Relaxed structures: MoIr

Films of MoIr with (001) faces were cut to different thicknesses. Each has the bulk's composition, and bare surfaces. The in-plane lattice was held at the bulk's, and all atoms relaxed.

The (001) surface of MoIr (Pmma), 4.8 Å film, relaxed in r2SCAN (VASP):
4
Lattice="4.4371 0 0 0 2.7616 0 0 0 16.1215" pbc="T T F"
Ir 3.328 1.381 6.626
Mo 1.109 0 7.232
Mo 3.328 0 8.889
Ir 1.109 1.381 9.495

The (001) surface of MoIr (Pmma), 4.8 Å film, relaxed in PBEsol (VASP):
4
Lattice="4.4137 0 0 0 2.7465 0 0 0 16.1215" pbc="T T F"
Ir 3.31 1.373 6.632
Mo 1.103 0 7.236
Mo 3.31 0 8.885
Ir 1.103 1.373 9.489

The (001) surface of MoIr (Pmma), 9.6 Å film, relaxed in r2SCAN (VASP):
8
Lattice="4.4371 0 0 0 2.7616 0 0 0 20.9191" pbc="T T F"
Ir 3.328 1.381 6.565
Mo 1.109 0 7.235
Mo 3.328 0 8.855
Ir 1.109 1.381 9.607
Ir 3.328 1.381 11.312
Mo 1.109 0 12.065
Mo 3.328 0 13.684
Ir 1.109 1.381 14.354

The (001) surface of MoIr (Pmma), 9.6 Å film, relaxed in PBEsol (VASP):
8
Lattice="4.4137 0 0 0 2.7465 0 0 0 20.9191" pbc="T T F"
Ir 3.31 1.373 6.596
Mo 1.103 0 7.25
Mo 3.31 0 8.867
Ir 1.103 1.373 9.615
Ir 3.31 1.373 11.304
Mo 1.103 0 12.052
Mo 3.31 0 13.669
Ir 1.103 1.373 14.323

The (001) surface of MoIr (Pmma), 14.4 Å film, relaxed in r2SCAN (VASP):
12
Lattice="4.4371 0 0 0 2.7616 0 0 0 25.7168" pbc="T T F"
Ir 3.328 1.381 6.556
Mo 1.109 0 7.222
Mo 3.328 0 8.854
Ir 1.109 1.381 9.585
Ir 3.328 1.381 11.284
Mo 1.109 0 12.043
Mo 3.328 0 13.674
Ir 1.109 1.381 14.433
Ir 3.328 1.381 16.132
Mo 1.109 0 16.863
Mo 3.328 0 18.494
Ir 1.109 1.381 19.16

The (001) surface of MoIr (Pmma), 14.4 Å film, relaxed in PBEsol (VASP):
12
Lattice="4.4137 0 0 0 2.7465 0 0 0 25.7168" pbc="T T F"
Ir 3.31 1.373 6.598
Mo 1.103 0 7.251
Mo 3.31 0 8.879
Ir 1.103 1.373 9.608
Ir 3.31 1.373 11.293
Mo 1.103 0 12.046
Mo 3.31 0 13.671
Ir 1.103 1.373 14.424
Ir 3.31 1.373 16.108
Mo 1.103 0 16.838
Mo 3.31 0 18.465
Ir 1.103 1.373 19.119

The (001) surface of MoIr (Pmma), 19.2 Å film, relaxed in r2SCAN (VASP):
16
Lattice="4.4371 0 0 0 2.7616 0 0 0 30.5144" pbc="T T F"
Ir 3.328 1.381 6.541
Mo 1.109 0 7.209
Mo 3.328 0 8.841
Ir 1.109 1.381 9.568
Ir 3.328 1.381 11.274
Mo 1.109 0 12.031
Mo 3.328 0 13.669
Ir 1.109 1.381 14.414
Ir 3.328 1.381 16.101
Mo 1.109 0 16.845
Mo 3.328 0 18.483
Ir 1.109 1.381 19.24
Ir 3.328 1.381 20.946
Mo 1.109 0 21.673
Mo 3.328 0 23.306
Ir 1.109 1.381 23.973

The (001) surface of MoIr (Pmma), 19.2 Å film, relaxed in PBEsol (VASP):
16
Lattice="4.4137 0 0 0 2.7465 0 0 0 30.5144" pbc="T T F"
Ir 3.31 1.373 6.599
Mo 1.103 0 7.253
Mo 3.31 0 8.882
Ir 1.103 1.373 9.607
Ir 3.31 1.373 11.297
Mo 1.103 0 12.048
Mo 3.31 0 13.679
Ir 1.103 1.373 14.421
Ir 3.31 1.373 16.093
Mo 1.103 0 16.835
Mo 3.31 0 18.466
Ir 1.103 1.373 19.218
Ir 3.31 1.373 20.907
Mo 1.103 0 21.633
Mo 3.31 0 23.261
Ir 1.103 1.373 23.916
